Computed properties of ZnTiBi2 (P3m1)

ZnTiBi2 was built from HgTiAs2 (P3m1; itself made from InN by substitution) by replacing As by Bi, then replacing Hg by Zn.

How was it computed?
The geometry is from PBE+D3(BJ) (VASP, 450 eV cutoff) under symmetry constraints.

Computing times, on virtual CPUs of a shared server
Method | k-points | One run
PBE+D3(BJ) (VASP) | 10×10×6 | 76 s on 1 CPU
MS2 (VASP) | 10×10×6 | 4.7 min on 1 CPU
One run is the wall time to compute the 4-atom cell from scratch, at fixed geometry with those k-points, plus any analysis of its bands, orbitals and charges, which differs between methods.

Spin-orbit coupling is left out of the properties listed below, though the crystal holds Bi.

Where are the atoms?
The crystal is trigonal (P3m1). Its primitive cell in extended XYZ format, in Å:
4
Lattice="2.164 0 3.7482 -4.328 0 0 0 -6.7824 0" pbc="T T T"
Ti 0 -5.437 2.499
Bi 0 -6.699 0
Bi 0 -2.659 2.499
Zn 0 -3.924 0

What does the calculation predict?
Band gap (eV): PBE+D3(BJ) gives 0.18
Formation energy (eV/atom): PBE+D3(BJ) gives 0.213
Volume per atom (Å³): PBE+D3(BJ) gives 27.51
Highest phonon at Γ (cm⁻¹): PBE+D3(BJ) gives 226

Local-orbital vdW-DF in the program SIESTA disagrees on the volume per atom, giving 32.48 Å³.

What is known of its stability?
At 0 K, PBE+D3(BJ) finds no imaginary vibration at the zone centre. In PBE+D3(BJ) it is unstable against its elements.